Relaxed structures: Ni6SnTe2

Films of Ni6SnTe2 with (100) faces were cut to different thicknesses. Each has the bulk's composition, and bare surfaces. Indices refer to the conventional cell of the ordered crystal (I4mm). The in-plane lattice was held at the bulk's, and all atoms relaxed.

Ni6SnTe2 (I4mm), relaxed in r2SCAN:
{"group": "I4mm", "cell": {"a": 3.766, "c": 19.178}, "sites": [["Ni", "2a", 0, 0, 0.6926], ["Ni", "2a", 0, 0, 0.9994], ["Ni", "4b", 0, 0.5, 0.094], ["Ni", "4b", 0, 0.5, 0.4064], ["Sn", "2a", 0, 0, 0.5009], ["Te", "2a", 0, 0, 0.1832], ["Te", "2a", 0, 0, 0.823]]}

Ni6SnTe2 (I4mm), relaxed in PBEsol:
{"group": "I4mm", "cell": {"a": 3.738, "c": 19.041}, "sites": [["Ni", "2a", 0, 0, 0.6916], ["Ni", "2a", 0, 0, 0.9995], ["Ni", "4b", 0, 0.5, 0.095], ["Ni", "4b", 0, 0.5, 0.4055], ["Sn", "2a", 0, 0, 0.5009], ["Te", "2a", 0, 0, 0.1857], ["Te", "2a", 0, 0, 0.8213]]}

The (100) surface of Ni6SnTe2 (I4mm), 3.7 Å film, relaxed in r2SCAN:
18
Lattice="19.1778 0 0 0 3.7662 0 0 0 14.8692" pbc="T T F"
Te 12.526 1.883 5.793
Sn 0.363 1.883 6.001
Ni 17.838 0 6.135
Ni 10.978 0 6.505
Ni 1.937 0 6.792
Ni 9.516 1.883 6.815
Ni 7.841 0 7.209
Te 6.226 1.883 7.21
Ni 13.32 0 7.25
Ni 3.732 1.883 7.619
Te 15.815 0 7.66
Ni 17.43 1.883 7.66
Ni 19.105 0 8.054
Ni 11.526 1.883 8.077
Ni 1.389 1.883 8.364
Ni 8.25 1.883 8.734
Sn 9.952 0 8.868
Te 2.937 0 9.076

The (100) surface of Ni6SnTe2 (I4mm), 3.7 Å film, relaxed in PBEsol:
18
Lattice="19.0402 0 0 0 3.7385 0 0 0 14.8692" pbc="T T F"
Te 12.443 1.869 5.794
Sn 0.378 1.869 6.008
Ni 17.702 0 6.13
Ni 10.889 0 6.482
Ni 1.946 0 6.803
Ni 9.441 1.869 6.81
Ni 7.784 0 7.212
Te 6.17 1.869 7.229
Ni 13.215 0 7.278
Te 15.69 0 7.641
Ni 3.695 1.869 7.591
Ni 17.304 1.869 7.657
Ni 18.961 0 8.059
Ni 11.466 1.869 8.066
Ni 1.369 1.869 8.387
Ni 8.182 1.869 8.739
Sn 9.898 0 8.861
Te 2.923 0 9.075

The (100) surface of Ni6SnTe2 (I4mm), 5.6 Å film, relaxed in r2SCAN:
27
Lattice="19.1778 0 0 0 3.7662 0 0 0 16.7383" pbc="T T F"
Te 6.3 1.883 6.082
Ni 7.794 0 6.378
Sn 0.245 1.883 6.412
Te 12.668 1.883 6.42
Ni 11.063 0 6.638
Ni 9.355 1.883 6.612
Ni 3.851 1.883 6.714
Ni 2.042 0 6.769
Ni 17.724 0 6.803
Ni 0.292 0 8.369
Te 3.98 0 8.369
Sn 9.254 0 8.369
Ni 13.053 0 8.369
Te 15.766 0 8.369
Ni 2.002 1.883 8.369
Ni 7.462 1.883 8.369
Ni 11.104 1.883 8.369
Ni 17.463 1.883 8.369
Ni 17.724 0 9.935
Ni 2.042 0 9.969
Ni 3.851 1.883 10.025
Ni 11.063 0 10.1
Ni 9.355 1.883 10.126
Sn 0.245 1.883 10.326
Te 12.668 1.883 10.318
Ni 7.794 0 10.36
Te 6.3 1.883 10.656

The (100) surface of Ni6SnTe2 (I4mm), 5.6 Å film, relaxed in PBEsol:
27
Lattice="19.0402 0 0 0 3.7385 0 0 0 16.7383" pbc="T T F"
Te 6.215 1.869 6.123
Ni 7.708 0 6.425
Sn 0.234 1.869 6.414
Te 12.628 1.869 6.441
Ni 11.017 0 6.629
Ni 9.305 1.869 6.612
Ni 3.784 1.869 6.695
Ni 2.039 0 6.778
Ni 17.565 0 6.803
Ni 0.276 0 8.369
Te 3.993 0 8.369
Sn 9.223 0 8.369
Ni 12.99 0 8.369
Te 15.62 0 8.369
Ni 1.984 1.869 8.369
Ni 7.4 1.869 8.369
Ni 11.068 1.869 8.369
Ni 17.322 1.869 8.369
Ni 17.565 0 9.936
Ni 2.039 0 9.96
Ni 3.784 1.869 10.043
Ni 11.017 0 10.109
Ni 9.305 1.869 10.127
Ni 7.708 0 10.314
Sn 0.234 1.869 10.324
Te 12.628 1.869 10.297
Te 6.215 1.869 10.615

The (100) surface of Ni6SnTe2 (I4mm), 7.5 Å film, relaxed in r2SCAN:
36
Lattice="19.1778 0 0 0 3.7662 0 0 0 18.6075" pbc="T T F"
Te 12.35 1.883 5.974
Sn 0.525 1.883 6.341
Ni 17.997 0 6.383
Te 6.215 1.883 6.531
Ni 10.928 0 6.646
Ni 7.724 0 6.753
Ni 9.292 1.883 6.827
Ni 2.143 0 6.935
Ni 3.804 1.883 7.114
Te 15.835 0 7.708
Ni 13.2 0 7.82
Ni 17.443 1.883 7.929
Ni 0.145 0 8.326
Ni 11.294 1.883 8.298
Sn 9.364 0 8.612
Ni 1.923 1.883 8.62
Ni 7.565 1.883 8.724
Te 3.757 0 8.875
Te 13.346 1.883 9.733
Ni 17.154 0 9.884
Ni 11.512 0 9.988
Sn 18.953 1.883 9.996
Ni 1.705 0 10.31
Ni 9.734 1.883 10.282
Ni 7.854 0 10.678
Ni 3.611 1.883 10.788
Te 6.247 1.883 10.899
Ni 13.393 0 11.493
Ni 11.732 1.883 11.672
Ni 18.881 0 11.781
Ni 17.313 1.883 11.854
Ni 1.339 1.883 11.961
Te 15.804 0 12.077
Ni 8.408 1.883 12.224
Sn 10.114 0 12.267
Te 2.761 0 12.634

The (100) surface of Ni6SnTe2 (I4mm), 7.5 Å film, relaxed in PBEsol:
36
Lattice="19.0402 0 0 0 3.7385 0 0 0 18.6075" pbc="T T F"
Te 12.331 1.869 6.016
Ni 17.804 0 6.431
Sn 0.481 1.869 6.364
Te 6.157 1.869 6.541
Ni 10.87 0 6.623
Ni 7.667 0 6.753
Ni 9.247 1.869 6.807
Ni 2.119 0 6.937
Ni 3.764 1.869 7.074
Ni 13.103 0 7.835
Te 15.676 0 7.773
Ni 17.287 1.869 7.983
Ni 0.139 0 8.344
Ni 11.252 1.869 8.301
Sn 9.32 0 8.593
Ni 1.928 1.869 8.616
Ni 7.5 1.869 8.703
Te 3.772 0 8.846
Te 13.292 1.869 9.761
Ni 17.02 0 9.905
Ni 11.448 0 9.992
Sn 18.84 1.869 10.015
Ni 1.732 0 10.306
Ni 9.66 1.869 10.264
Ni 7.767 0 10.625
Ni 3.583 1.869 10.773
Te 6.156 1.869 10.835
Ni 13.284 0 11.533
Ni 11.64 1.869 11.67
Ni 18.767 0 11.801
Ni 17.187 1.869 11.854
Ni 1.35 1.869 11.985
Te 15.678 0 12.067
Sn 10.001 0 12.244
Ni 8.284 1.869 12.176
Te 2.81 0 12.592
